Computed properties of Li2GeSO2 (Cc)

Li2GeSO2 was built from Cu2GeO3 (Imm2) by replacing Cu by Li, then replacing 33.3% of the O by S in an ordered pattern.

r2SCAN: meta-GGA DFT (our DFT code), gave the structure
PBEsol0: hybrid DFT (our DFT code), at the r2SCAN geometry
PBEsol: plane-wave DFT (our DFT code), relaxed for itself

Computing times, on virtual CPUs of a shared Intel Xeon server
Method | k-points | One run
r2SCAN (our DFT code) | 5×5×5 | 2.3 min on 1 CPU
r2SCAN (VASP) | 5×5×5 | not given
PBEsol (our DFT code) | 5×5×5 | 77 s on 1 CPU
r2SCAN (our DFT code, second run) | 5×5×5 | 67 s on 1 CPU
PBEsol0 (our DFT code) | 3×3×3 | 2.4 min on 1 CPU
One run is the wall time to compute the 12-atom cell from scratch, at fixed geometry with those k-points, plus any analysis of its bands, orbitals and charges, which differs between methods. Semilocal runs correct the energies, forces and stresses of PBEsol0 (our DFT code) for a coarse k-mesh, and a single run's time leaves them out.

The formation energy's elemental references include the S8 molecule. PBEsol0 is a global hybrid on PBEsol.

Property | Method and value
Band gap (eV) | r2SCAN gives 1.77, PBEsol0 gives 3.18, PBEsol gives 1.19
Formation energy (eV/atom) | r2SCAN gives −1.619, PBEsol gives −1.521
Volume per atom (Å³) | r2SCAN gives 13.09, PBEsol gives 12.98
Harmonic-mean electron mass (m_e) | r2SCAN gives 0.429, PBEsol gives 0.403
Harmonic-mean hole mass (m_e) | r2SCAN gives 1.41, PBEsol gives 1.37

In r2SCAN the gap is indirect; the valence edge is mainly S p and O p. The hybrid HSE06 in our DFT code has no result, as it relaxes the crystal to another structure.

Its r2SCAN energy of mixing from Li2GeO3 and Li2GeS3 in the Imm2 structure is +116 meV/atom.

The crystal is monoclinic (Cc). Its primitive cell in POSCAR format:
Li2GeSO2
1.0
-3.1492 0 -4.7499
-3.22 0 4.7974
-1.5746 5.1666 -2.375
O S Li Ge
4 2 4 2
Direct
0.6369 0.85 0.0093
0.1462 0.35 0.9907
0.4565 0.3978 0.2942
0.2507 0.8978 0.7058
0.9517 0.8763 0.3347
0.7864 0.3763 0.6653
0.5878 0.9587 0.7391
0.2472 0.5452 0.6207
0.827 0.4587 0.2609
0.3679 0.0452 0.3793
0.0075 0.9933 0.9846
0.4921 0.4933 0.0154